Relaxed structures: YTl2InBr6

In YTl2InBr6, one In atom in 4 was replaced by Cd, Hg or Pb. All runs used one cell of 40 atoms, in which the atoms and the lattice relaxed.

YTl2InBr6 (R3), relaxed in r2SCAN:
{"group": "R3", "cell": {"a": 8.152, "c": 20.1}, "sites": [["Br", "9b", 0.0221, 0.4082, 0.4383], ["Br", "9b", 0.0735, 0.6905, 0.2769], ["In", "3a", 0, 0, 0.2064], ["Tl", "3a", 0, 0, 0.4842], ["Tl", "3a", 0, 0, 0.9982], ["Y", "3a", 0, 0, 0.6969]]}

YTl2InBr6 (R3), relaxed in r2SCAN+rVV10 (doubtful: it relaxed to a cell whose proportions differ from the given one's by over 8%):
{"group": "R3", "cell": {"a": 8.262, "c": 17.977}, "sites": [["Br", "9b", 0.0209, 0.4105, 0.4479], ["Br", "9b", 0.0733, 0.6774, 0.2709], ["In", "3a", 0, 0, 0.2197], ["Tl", "3a", 0, 0, 0.4638], ["Tl", "3a", 0, 0, 0.9906], ["Y", "3a", 0, 0, 0.7011]]}

Cd substituting for In in YTl2InBr6 (R3), 1 in 4, spin-polarized, relaxed in r2SCAN:
{"group": "R3", "cell": {"a": 16.26, "c": 19.837}, "sites": [["Br", "9b", 0.0077, 0.1399, 0.6044], ["Br", "9b", 0.0173, 0.6471, 0.6143], ["Br", "9b", 0.0296, 0.2055, 0.9413], ["Br", "9b", 0.0322, 0.3575, 0.1026], ["Br", "9b", 0.0451, 0.8691, 0.1116], ["Br", "9b", 0.1366, 0.6782, 0.1097], ["Br", "9b", 0.156, 0.132, 0.7675], ["Br", "9b", 0.1836, 0.0411, 0.2793], ["Cd", "3a", 0, 0, 0.2126], ["In", "9b", 0.1651, 0.3355, 0.5392], ["Tl", "3a", 0, 0, 0.0019], ["Tl", "3a", 0, 0, 0.4769], ["Tl", "9b", 0.0019, 0.5017, 0.9944], ["Tl", "9b", 0.1644, 0.8256, 0.8169], ["Y", "3a", 0, 0, 0.6928], ["Y", "9b", 0.0005, 0.5006, 0.6991]]}

Cd substituting for In in YTl2InBr6 (R3), 1 in 4, spin-polarized, relaxed in PBEsol:
{"group": "R3", "cell": {"a": 15.899, "c": 19.937}, "sites": [["Br", "9b", 0.0081, 0.1417, 0.6064], ["Br", "9b", 0.0157, 0.6471, 0.6127], ["Br", "9b", 0.0278, 0.2034, 0.9414], ["Br", "9b", 0.0308, 0.3573, 0.1014], ["Br", "9b", 0.0435, 0.8688, 0.1099], ["Br", "9b", 0.1379, 0.6762, 0.1069], ["Br", "9b", 0.1578, 0.1348, 0.7674], ["Br", "9b", 0.1818, 0.0386, 0.2782], ["Cd", "3a", 0, 0, 0.2087], ["In", "9b", 0.1656, 0.3354, 0.537], ["Tl", "3a", 0, 0, 0.0039], ["Tl", "3a", 0, 0, 0.4844], ["Tl", "9b", 0.002, 0.5017, 0.9979], ["Tl", "9b", 0.1661, 0.8266, 0.8213], ["Y", "3a", 0, 0, 0.6939], ["Y", "9b", 0.0001, 0.5003, 0.6975]]}

Cd substituting for In in YTl2InBr6 (R3), 1 in 4, spin-polarized, relaxed in r2SCAN+rVV10 (doubtful: it relaxed to a cell whose proportions differ from the given one's by over 8%):
{"group": "R3", "cell": {"a": 16.426, "c": 17.962}, "sites": [["Br", "9b", 0.0034, 0.1347, 0.5952], ["Br", "9b", 0.017, 0.6491, 0.614], ["Br", "9b", 0.0275, 0.3516, 0.1072], ["Br", "9b", 0.0397, 0.2004, 0.9364], ["Br", "9b", 0.0468, 0.8671, 0.1277], ["Br", "9b", 0.1342, 0.6749, 0.1174], ["Br", "9b", 0.1589, 0.1271, 0.7725], ["Br", "9b", 0.1871, 0.4758, 0.9428], ["Cd", "3a", 0, 0, 0.2265], ["In", "9b", 0.1598, 0.3376, 0.5495], ["Tl", "3a", 0, 0, 0.0066], ["Tl", "3a", 0, 0, 0.4522], ["Tl", "9b", 0.0026, 0.5011, 0.9824], ["Tl", "9b", 0.1551, 0.8213, 0.8], ["Y", "3a", 0, 0, 0.6924], ["Y", "9b", 0.0016, 0.503, 0.7042]]}

Hg substituting for In in YTl2InBr6 (R3), 1 in 4, relaxed in r2SCAN:
{"group": "R3", "cell": {"a": 16.248, "c": 19.862}, "sites": [["Br", "9b", 0.0061, 0.1393, 0.6036], ["Br", "9b", 0.0173, 0.705, 0.9497], ["Br", "9b", 0.0285, 0.3552, 0.1012], ["Br", "9b", 0.0289, 0.2045, 0.9405], ["Br", "9b", 0.0473, 0.8727, 0.1126], ["Br", "9b", 0.1369, 0.6807, 0.1106], ["Br", "9b", 0.1559, 0.1324, 0.7667], ["Br", "9b", 0.185, 0.0424, 0.2802], ["Hg", "3a", 0, 0, 0.2118], ["In", "9b", 0.1643, 0.3349, 0.5384], ["Tl", "3a", 0, 0, 0.0014], ["Tl", "3a", 0, 0, 0.4759], ["Tl", "9b", 0.0024, 0.5035, 0.9945], ["Tl", "9b", 0.163, 0.8231, 0.8177], ["Y", "3a", 0, 0, 0.6919], ["Y", "9b", 0.0022, 0.5002, 0.6993]]}

Hg substituting for In in YTl2InBr6 (R3), 1 in 4, relaxed in PBEsol:
{"group": "R3", "cell": {"a": 15.901, "c": 19.925}, "sites": [["Br", "9b", 0.006, 0.1407, 0.6044], ["Br", "9b", 0.0174, 0.7028, 0.948], ["Br", "9b", 0.0276, 0.3548, 0.1005], ["Br", "9b", 0.0277, 0.2022, 0.9409], ["Br", "9b", 0.0446, 0.8706, 0.111], ["Br", "9b", 0.1378, 0.6779, 0.1078], ["Br", "9b", 0.1573, 0.1347, 0.7661], ["Br", "9b", 0.1842, 0.0397, 0.2792], ["Hg", "3a", 0, 0, 0.2097], ["In", "9b", 0.1648, 0.3354, 0.5365], ["Tl", "3a", 0, 0, 0.0044], ["Tl", "3a", 0, 0, 0.482], ["Tl", "9b", 0.0023, 0.5029, 0.9979], ["Tl", "9b", 0.1641, 0.8245, 0.822], ["Y", "3a", 0, 0, 0.692], ["Y", "9b", 0.0018, 0.5004, 0.6981]]}

Pb substituting for In in YTl2InBr6 (R3), 1 in 4, spin-polarized, relaxed in r2SCAN:
{"group": "R3", "cell": {"a": 16.469, "c": 18.977}, "sites": [["Br", "9b", 0.0094, 0.7031, 0.9501], ["Br", "9b", 0.0094, 0.1398, 0.5938], ["Br", "9b", 0.0295, 0.3526, 0.0985], ["Br", "9b", 0.0359, 0.1877, 0.9482], ["Br", "9b", 0.0476, 0.8507, 0.1355], ["Br", "9b", 0.1351, 0.6695, 0.1038], ["Br", "9b", 0.1584, 0.1217, 0.7627], ["Br", "9b", 0.1797, 0.4636, 0.9364], ["In", "9b", 0.1588, 0.3436, 0.5409], ["Pb", "3a", 0, 0, 0.2556], ["Tl", "3a", 0, 0, 0.045], ["Tl", "3a", 0, 0, 0.4534], ["Tl", "9b", 0.0129, 0.518, 0.4766], ["Tl", "9b", 0.1658, 0.8306, 0.3132], ["Y", "3a", 0, 0, 0.6832], ["Y", "9b", 0.005, 0.5079, 0.7029]]}

Pb substituting for In in YTl2InBr6 (R3), 1 in 4, spin-polarized, relaxed in PBEsol:
{"group": "R3", "cell": {"a": 16.165, "c": 18.809}, "sites": [["Br", "9b", 0.0053, 0.1387, 0.5895], ["Br", "9b", 0.0106, 0.703, 0.9487], ["Br", "9b", 0.0264, 0.3516, 0.0981], ["Br", "9b", 0.034, 0.1858, 0.949], ["Br", "9b", 0.0457, 0.8504, 0.1365], ["Br", "9b", 0.1339, 0.6674, 0.1033], ["Br", "9b", 0.1587, 0.1224, 0.7606], ["Br", "9b", 0.178, 0.4638, 0.9373], ["In", "9b", 0.1592, 0.3434, 0.5396], ["Pb", "3a", 0, 0, 0.2534], ["Tl", "3a", 0, 0, 0.0477], ["Tl", "3a", 0, 0, 0.4513], ["Tl", "9b", 0.0146, 0.5184, 0.4814], ["Tl", "9b", 0.1657, 0.8309, 0.3167], ["Y", "3a", 0, 0, 0.6795], ["Y", "9b", 0.0057, 0.508, 0.7037]]}

Pb substituting for In in YTl2InBr6 (R3), 1 in 4, spin-polarized, relaxed in r2SCAN+rVV10:
{"group": "R3", "cell": {"a": 16.444, "c": 17.919}, "sites": [["Br", "9b", 0.0042, 0.6985, 0.9515], ["Br", "9b", 0.0072, 0.1377, 0.5932], ["Br", "9b", 0.0257, 0.3478, 0.0987], ["Br", "9b", 0.0442, 0.1863, 0.943], ["Br", "9b", 0.0492, 0.8502, 0.1426], ["Br", "9b", 0.1342, 0.6679, 0.1091], ["Br", "9b", 0.1605, 0.1204, 0.7701], ["Br", "9b", 0.1801, 0.4626, 0.9325], ["In", "9b", 0.1526, 0.3459, 0.549], ["Pb", "3a", 0, 0, 0.2471], ["Tl", "3a", 0, 0, 0.0431], ["Tl", "3a", 0, 0, 0.4494], ["Tl", "9b", 0.0004, 0.5012, 0.9763], ["Tl", "9b", 0.0113, 0.5219, 0.4633], ["Y", "3a", 0, 0, 0.688], ["Y", "9b", 0.003, 0.5085, 0.7033]]}
